Cu4GaNbO8 (I-4m2)

Cu4GaNbO8 was derived from Cu4GaVO8 (I-4m2; itself made from GeCu2O4 by substitution) by replacing V by Nb.

Method
Structure relaxed by PBEsol in our DFT code. Relaxed separately: the machine-learned potential PET-OMat-S and r2SCAN (our DFT code).

Computing times, on virtual CPUs of a shared Intel Xeon (Granite Rapids) server
Method | k-points | One run
PBEsol (our DFT code) | 7×7×7 | 2.1 min on 4 CPUs
r2SCAN (our DFT code) | 7×7×7 | 1.7 min on 6 CPUs
HSEsol (our DFT code) | 4×4×4 | 2.3 min on 8 CPUs
PET-OMat-S | n/a | under 1 s on 1 CPU
One run is the wall time to compute the 14-atom cell from scratch, at fixed geometry with those k-points, plus any analysis of its bands, orbitals and charges, which differs between methods.

Bulk Cu4GaNbO8 was computed with parallel spins. At its relaxed geometry under PBEsol, the lower of two antiparallel starts ends within 15 meV per magnetic atom, so the true order is left open. A review of the runs doubts the spin moment per atom from LDA (SIESTA), as the run may have ended in a false, metastable or unconverged electronic or spin state.

Structure
data_Cu4GaNbO8
_symmetry_space_group_name_H-M 'I-4m2'
_symmetry_Int_Tables_number 119
_cell_length_a 5.629
_cell_length_b 5.629
_cell_length_c 10.113
_cell_angle_alpha 90
_cell_angle_beta 90
_cell_angle_gamma 90
loop_
_atom_site_label
_atom_site_fract_x
_atom_site_fract_y
_atom_site_fract_z
O1 0.2333 0 0.1413
O2 0 0.2656 0.389
Nb1 0.5 0 0.25
Cu1 0 0.2549 0.1236
Ga1 0 0 0.5

Stability
At 0 K, PET-OMat-S finds no imaginary vibration at the zone centre.

Properties
Property | Method and value
Band gap (eV) | PBEsol gives 0.00, r2SCAN gives 0.84
Formation energy (eV/atom) | PBEsol gives −1.222, r2SCAN gives −1.438
Spin moment per atom (μB) | PBEsol gives 0.27, r2SCAN gives 0.29
Volume per atom (Å³) | PBEsol gives 11.44, PET-OMat-S gives 12.13, r2SCAN gives 11.39
Bulk modulus (GPa) | PET-OMat-S gives 70

It has no band gap in PBEsol, and the states at the Fermi level are mainly Cu d and O p. Local-orbital LDA in the program SIESTA disagrees on the spin moment per atom, giving 0.00 μB.